Relaxed structures: Sc2InAlN4

Films of Sc2InAlN4 with (010) faces were cut to different thicknesses. Each has the bulk's composition, and bare surfaces. Indices refer to the conventional cell of the ordered crystal (C2/m). On the hexagonal axes of the simpler crystal in which Al and In aren't told apart, (010) is of the type {11-20}. The in-plane lattice was held at the bulk's, and all atoms relaxed.

The (010) surface of Sc2InAlN4 (C2/m), 6.4 Å film, relaxed in PBE (GPAW):
32
Lattice="5.5165 0.0013 0 -1.9061 10.1528 0 0 0 17.7693" pbc="T T F"
In -0.953 5.076 6.454
N 4.328 1.167 6.561
Sc 0.956 2.469 6.569
N 2.681 3.827 6.567
N 0.929 6.327 6.567
Sc 2.654 7.685 6.569
N -0.718 8.987 6.561
Al 2.758 0.001 6.961
Al 1.805 5.077 7.709
N 0.118 3.759 7.926
N 3.492 6.395 7.926
In 0 0 7.977
Sc 3.667 2.546 7.977
Sc -0.056 7.608 7.977
N 1.844 1.313 8.054
N 1.767 8.841 8.054
N 2.72 3.765 9.715
N 0.891 6.389 9.715
N 4.445 1.319 9.844
Sc 0.897 2.531 9.793
In -0.953 5.076 9.792
Sc 2.714 7.623 9.793
N -0.835 8.835 9.844
Al 2.758 0.001 10.06
Al 1.805 5.077 10.808
N 1.882 1.25 11.203
Sc 3.607 2.609 11.2
N 0.235 3.911 11.209
N 3.375 6.243 11.209
Sc 0.003 7.545 11.2
N 1.728 8.904 11.203
In 0 0 11.315
